Relaxed structures: LaB2C2

One point defect at a time was put into LaB2C2: B-on-C antisite; B interstitial. The perfect cell has 30 atoms. Its lattice was held, and the atoms relaxed.

LaB2C2 (C2/m), relaxed in PBE (VASP):
{"group": "C2/m", "cell": {"a": 7.639, "b": 7.639, "c": 3.983, "beta": 90.0}, "sites": [["B", "4h", 0, 0.3621, 0.5], ["B", "4i", 0.1379, 0, 0.5005], ["C", "4h", 0, 0.1609, 0.5], ["C", "4i", 0.1609, 0.5, 0.5007], ["La", "4e", 0.25, 0.25, 0]]}

A neutral B-on-C antisite in LaB2C2 (C2/m), 30-atom cell, relaxed in PBE (VASP):
30
Lattice="5.4017 0 3.9828 0 5.4017 3.9828 -5.4017 -5.4017 3.9828" pbc="T T T"
B 0.727 1.957 1.984
La -2.686 -2.696 4.007
La -0.005 0.006 4.021
B -1.954 -4.673 5.97
C -3.575 -4.519 5.962
C -0.837 -3.632 5.972
B 0.764 -3.465 5.974
B -0.667 -2.034 5.974
C 0.931 -1.864 5.977
C -4.595 -1.828 5.972
B -1.812 -0.889 5.974
B -3.505 -0.758 5.967
C 3.579 -0.843 5.974
B 1.972 -0.747 5.979
B -1.943 0.804 5.981
B 3.433 0.753 5.975
C -3.559 0.858 5.974
C 1.818 0.874 5.987
C 4.515 1.831 5.969
C -0.873 1.894 5.977
B 0.744 1.974 5.982
B 4.615 3.439 5.975
B -0.738 3.487 5.973
C 0.87 3.588 5.979
C 3.543 4.524 5.975
B 1.948 4.67 5.973
La -2.707 -2.696 7.928
La -0.005 -0.015 7.942
La 2.699 2.701 7.979
La 0 0.002 11.935

A neutral B interstitial in LaB2C2 (C2/m), 30-atom cell, relaxed in PBE (VASP):
31
Lattice="5.4017 0 3.9828 0 5.4017 3.9828 -5.4017 -5.4017 3.9828" pbc="T T T"
C 1.85 0.759 1.991
B 0.739 1.872 2.001
C -1.823 -0.951 2.136
B 2.698 -0.09 3.279
La -2.699 -2.793 4.02
La 0.059 -0.098 4.014
La 2.713 2.559 4.008
La -0.055 5.327 4.008
B -1.906 -4.694 5.931
C -0.826 -3.614 5.909
C 0.826 3.439 5.908
B 1.901 4.515 5.932
B 0.765 -3.517 5.973
B -0.729 -2.023 5.973
C -4.537 -1.923 5.978
C 0.89 -1.898 6.002
C -1.836 -0.961 6.011
B -3.451 -0.837 5.993
B -1.967 0.646 6.021
C -3.574 0.778 6.011
C -0.887 1.727 5.967
C 4.533 1.745 6
B 0.733 1.849 5.976
B -0.765 3.347 5.976
B 4.66 3.353 5.984
C 3.547 4.464 5.974
B 1.973 -0.815 6.095
B 3.45 0.662 6.088
C 1.837 0.791 6.119
La -0.005 -0.085 8.003
La 2.69 2.673 7.997
